Lu6MoO12 (R-3)

This crystal was built from Lu6WO12 (R-3) by replacing W by Mo.

VASP relaxed the cell in HSE06, with PBE PAW potentials (O, Mo_sv, Lu), a 520 eV cutoff, Gaussian smearing of 0.02 eV, 25% exact exchange screened at 0.2 1/Å, and energies, forces and stresses corrected to twice the k-points along each axis by r2SCAN's change. A copy was also relaxed with r2SCAN (VASP).

Computing times, on virtual CPUs of a shared Intel Xeon server
Method | k-points | One run
HSE06 (VASP) | 2×2×2 | 17 min on 16 CPUs
r2SCAN (VASP) | 4×4×4 | 3 min on 8 CPUs
rSCAN (VASP) | 4×4×4 | 7.2 min on 4 CPUs
HSE12 (VASP) | 2×2×2 | 10 min on 16 CPUs
HSE06+BSE (VASP) | 4×4×4 | 31 min on 16 CPUs
One run is the wall time to compute the 19-atom cell from scratch, at fixed geometry with those k-points, plus any analysis of its bands, orbitals and charges, which differs between methods. Semilocal runs correct the energies, forces and stresses of HSE06 (VASP) for a coarse k-mesh, and a single run's time leaves them out. The time of a method with +BSE in its name includes its semilocal bands and screening, but not the run whose gap it borrows.

The HSE06 k-mesh is coarse, which can put its gap about 0.1 eV off.

The crystal is trigonal (R-3). Its primitive cell in extended XYZ format, in Å:
19
Lattice="4.8153 2.7801 3.056 -4.8153 2.7801 3.056 0 -5.5602 3.056" pbc="T T T"
O -1.215 1.596 5.51
O 1.215 -1.596 3.658
O 1.99 0.254 5.51
O -1.99 -0.254 3.658
O -0.774 -1.85 5.51
O 0.774 1.85 3.658
O -1.04 -4.328 4.098
O 1.04 4.328 5.07
O -3.228 3.065 4.098
O 3.228 -3.065 5.07
O 4.268 1.263 4.098
O -4.268 -1.263 5.07
Lu -1.415 1.782 3.275
Lu 1.415 -1.782 5.893
Lu 2.251 0.335 3.275
Lu -2.251 -0.335 5.893
Lu -0.836 -2.117 3.275
Lu 0.836 2.117 5.893
Mo 0 0 0

Method | Band gap (eV) | Formation energy (eV/atom) | Volume per atom (Å³)
HSE06 | 3.62 | −3.384 | 12.92
r2SCAN | 2.19 | −3.568 | 12.83

In HSE06 the gap is indirect; the conduction edge is mainly Mo d.

The measured lattice constant a is 9.594 Å (Shlyakhtina et al., 2017; one of 2 reports), while HSE06 gives 9.631 Å. The measured lattice constant c is 9.127 Å (Shlyakhtina et al., 2017; one of 2 reports), while HSE06 gives 9.168 Å. The measured volume per atom is 12.76 Å³ at 295 K (Shlyakhtina et al., 2017; one of 2 reports), while HSE06 gives 12.92 Å³.

At 0 K, the machine-learned potential PET-OMat-S finds no imaginary vibration at the zone centre.